Relaxed structures: GeO2

Films of GeO2 with (010) faces were cut to different thicknesses. Each has the bulk's composition, and bare surfaces. The in-plane lattice was held at the bulk's, and all atoms relaxed.

The (010) surface of GeO2 (Pbcn), 5.4 Å film, relaxed in PBE (VASP):
12
Lattice="4.8403 0 0 0 4.3745 0 0 0 17.1927" pbc="T T F"
O 2.42 1.094 6.115
O 0 3.281 6.115
Ge 3.63 0 6.971
Ge 1.21 2.187 6.971
O 0 1.094 7.8
O 2.42 3.281 7.8
O 2.42 1.094 9.393
O 0 3.281 9.393
Ge 1.21 0 10.222
Ge 3.63 2.187 10.222
O 0 1.094 11.078
O 2.42 3.281 11.078

The (010) surface of GeO2 (Pbcn), 8.1 Å film, relaxed in PBE (VASP):
18
Lattice="4.8403 0 0 0 4.3745 0 0 0 19.8978" pbc="T T F"
O 2.26 1.044 6.376
O 0.16 3.33 6.376
Ge 3.63 0 6.981
Ge 1.21 2.187 7.555
O 4.535 1.177 8.014
O 2.725 3.198 8.014
O 2.071 1.167 9.177
O 0.349 3.208 9.177
Ge 3.63 2.187 9.53
Ge 1.21 0 10.367
O 4.491 1.021 10.721
O 2.769 3.354 10.721
O 2.115 1.01 11.884
O 0.305 3.364 11.884
Ge 3.63 0 12.343
Ge 1.21 2.187 12.916
O 4.68 1.143 13.522
O 2.581 3.231 13.522

The (010) surface of GeO2 (Pbcn), 10.8 Å film, relaxed in PBE (VASP):
24
Lattice="4.8403 0 0 0 4.3745 0 0 0 22.6028" pbc="T T F"
O 2.258 1.045 6.379
O 0.162 3.33 6.379
Ge 3.63 0 6.975
Ge 1.21 2.187 7.57
O 4.531 1.176 8.013
O 2.729 3.198 8.013
O 2.064 1.167 9.182
O 0.356 3.208 9.182
Ge 3.63 2.187 9.504
Ge 1.21 0 10.407
O 4.466 1.014 10.704
O 2.794 3.361 10.704
O 2.046 1.014 11.898
O 0.374 3.361 11.898
Ge 3.63 0 12.196
Ge 1.21 2.187 13.099
O 4.484 1.167 13.42
O 2.776 3.208 13.42
O 2.111 1.176 14.59
O 0.309 3.198 14.59
Ge 3.63 2.187 15.033
Ge 1.21 0 15.628
O 4.679 1.045 16.224
O 2.582 3.33 16.224

The (010) surface of GeO2 (Pbcn), 13.5 Å film, relaxed in PBE (VASP):
30
Lattice="4.8403 0 0 0 4.3745 0 0 0 25.3078" pbc="T T F"
O 2.258 1.045 6.376
O 0.162 3.33 6.376
Ge 3.63 0 6.97
Ge 1.21 2.187 7.57
O 4.531 1.176 8.009
O 2.729 3.199 8.009
O 2.063 1.167 9.181
O 0.357 3.208 9.181
Ge 3.63 2.187 9.496
Ge 1.21 0 10.413
O 4.465 1.014 10.7
O 2.796 3.36 10.7
O 2.042 1.014 11.903
O 0.378 3.36 11.903
Ge 3.63 0 12.173
Ge 1.21 2.187 13.135
O 4.462 1.173 13.405
O 2.798 3.201 13.405
O 2.045 1.173 14.608
O 0.375 3.202 14.608
Ge 3.63 2.187 14.894
Ge 1.21 0 15.811
O 4.483 1.021 16.126
O 2.777 3.354 16.126
O 2.111 1.011 17.299
O 0.309 3.363 17.299
Ge 3.63 0 17.738
Ge 1.21 2.187 18.338
O 4.678 1.143 18.932
O 2.582 3.232 18.932
